Relaxed structures: K2SnBr6

In K2SnBr6, every K atom was replaced by Rb, Ag or Cs. Each began in the structure of K2SnBr6, and the atoms and the lattice relaxed within its symmetry.

K2SnBr6 (Fm-3m), unstable to distortion according to a learned potential, relaxed in LDA (SIESTA):
{"group": "Fm-3m", "cell": {"a": 10.253}, "sites": [["Br", "24e", 0, 0, 0.2545], ["K", "8c", 0.25, 0.25, 0.25], ["Sn", "4a", 0, 0, 0]]}

Rb2SnBr6 (Fm-3m), relaxed in LDA (SIESTA):
{"group": "Fm-3m", "cell": {"a": 10.328}, "sites": [["Br", "24e", 0, 0, 0.2533], ["Rb", "8c", 0.25, 0.25, 0.25], ["Sn", "4a", 0, 0, 0]]}

Ag2SnBr6 (Fm-3m), unstable to distortion according to a learned potential, relaxed in r2SCAN (VASP):
{"group": "Fm-3m", "cell": {"a": 10.251}, "sites": [["Ag", "8c", 0.25, 0.25, 0.25], ["Br", "24e", 0, 0, 0.2523], ["Sn", "4a", 0, 0, 0]]}

Ag2SnBr6 (Fm-3m), unstable to distortion according to a learned potential, relaxed in LDA (SIESTA):
{"group": "Fm-3m", "cell": {"a": 9.926}, "sites": [["Ag", "8c", 0.25, 0.25, 0.25], ["Br", "24e", 0, 0, 0.2589], ["Sn", "4a", 0, 0, 0]]}

Cs2SnBr6 (Fm-3m), relaxed in LDA (SIESTA):
{"group": "Fm-3m", "cell": {"a": 10.467}, "sites": [["Br", "24e", 0, 0, 0.251], ["Cs", "8c", 0.25, 0.25, 0.25], ["Sn", "4a", 0, 0, 0]]}

Ag2SnBr6 (Fm-3m), held on the lattice of K2SnBr6, relaxed in r2SCAN (VASP):
{"group": "Fm-3m", "cell": {"a": 10.635}, "sites": [["Ag", "8c", 0.25, 0.25, 0.25], ["Br", "24e", 0, 0, 0.246], ["Sn", "4a", 0, 0, 0]]}

Ag2SnBr6 (Fm-3m), held on the lattice of K2SnBr6, relaxed in PBEsol (GPAW):
{"group": "Fm-3m", "cell": {"a": 10.518}, "sites": [["Ag", "8c", 0.25, 0.25, 0.25], ["Br", "24e", 0, 0, 0.248], ["Sn", "4a", 0, 0, 0]]}

Ag2SnBr6 (Fm-3m), held on the lattice of K2SnBr6, relaxed in LDA (SIESTA):
{"group": "Fm-3m", "cell": {"a": 10.254}, "sites": [["Ag", "8c", 0.25, 0.25, 0.25], ["Br", "24e", 0, 0, 0.254], ["Sn", "4a", 0, 0, 0]]}
